Relaxed structures: BaSnHf2O6

The amount of F in BaSnHf2O6 was varied, by putting it in place of one O atom (4-fold site) in cells of 20 and 10 atoms. In each cell the atoms and the lattice relaxed.

F substituting for O (4-fold site) in BaSnHf2O6 (Pmm2), 8.33% F, relaxed in r2SCAN (VASP):
20
Lattice="-4.1539 -0.014 -4.1909 4.1539 -0.014 -4.1909 0 -8.3373 -0.0275" pbc="T T T"
O 0 -6.345 -6.572
F 0 -2.005 -6.541
Hf 0 -6.279 -4.575
O 0 -0.016 -4.537
Hf 0 -2.086 -4.373
O -2.085 -1.995 -4.401
O 2.085 -1.995 -4.401
O -2.078 -6.271 -4.313
O 2.078 -6.271 -4.313
O 0 -4.182 -4.232
Sn -2.094 -4.321 -3.033
Sn 2.094 -4.321 -3.033
Ba -2.093 -8.325 -2.432
Ba 2.093 -8.325 -2.432
O 0 -6.424 -2.377
O 0 -1.906 -2.38
Hf 0 -6.278 -0.382
Hf 0 -2.083 -0.424
O 0 -0.009 -0.205
O 0 -4.154 -0.026

F substituting for O (4-fold site) in BaSnHf2O6 (Pmm2), 8.33% F, relaxed in PBEsol (VASP):
20
Lattice="-4.132 -0.0157 -4.1749 4.132 -0.0157 -4.1749 0 -8.2945 -0.031" pbc="T T T"
O 0 -6.303 -6.564
F 0 -1.995 -6.525
Hf 0 -6.244 -4.563
O 0 -0.017 -4.545
Hf 0 -2.079 -4.365
O -2.074 -1.995 -4.383
O 2.074 -1.995 -4.383
O -2.068 -6.239 -4.307
O 2.068 -6.239 -4.307
O 0 -4.161 -4.218
Sn -2.084 -4.306 -2.963
Sn 2.084 -4.306 -2.963
Ba -2.083 -8.282 -2.44
Ba 2.083 -8.282 -2.44
O 0 -6.422 -2.387
O 0 -1.874 -2.377
Hf 0 -6.237 -0.389
Hf 0 -2.074 -0.422
O 0 -0.007 -0.191
O 0 -4.132 -0.038

F substituting for O (4-fold site) in BaSnHf2O6 (Pmm2), 16.7% F, relaxed in r2SCAN (VASP):
10
Lattice="-4.1212 -0.0104 -0.0124 -0.0122 0.1424 -4.2609 -0.0198 -8.2467 0.285" pbc="T T T"
O -3.95 -3.976 -4.017
F -0.028 -1.66 -2.547
Ba -2.091 -8.105 -2.227
Sn -2.661 -4.214 -2.23
O -3.975 -6.125 -2.143
Hf -0.012 -2.151 -0.42
O -2.041 -1.963 -0.381
O -4.097 -0.024 -0.374
O -2.063 -6.288 -0.02
Hf -0.065 -6.2 -0.035

F substituting for O (4-fold site) in BaSnHf2O6 (Pmm2), 16.7% F, relaxed in PBEsol (VASP):
10
Lattice="-4.1188 -0.0122 -0.0097 -0.0095 0.1491 -4.2225 -0.0235 -8.2083 0.2967" pbc="T T T"
O -3.933 -3.946 -3.988
F -0.029 -1.653 -2.53
Ba -2.101 -8.053 -2.184
Sn -2.61 -4.197 -2.155
O -3.989 -6.114 -2.107
Hf -0.026 -2.127 -0.418
O -2.048 -1.957 -0.428
O -4.096 -0.028 -0.362
O -2.074 -6.262 -0.006
Hf -0.074 -6.16 -0.004
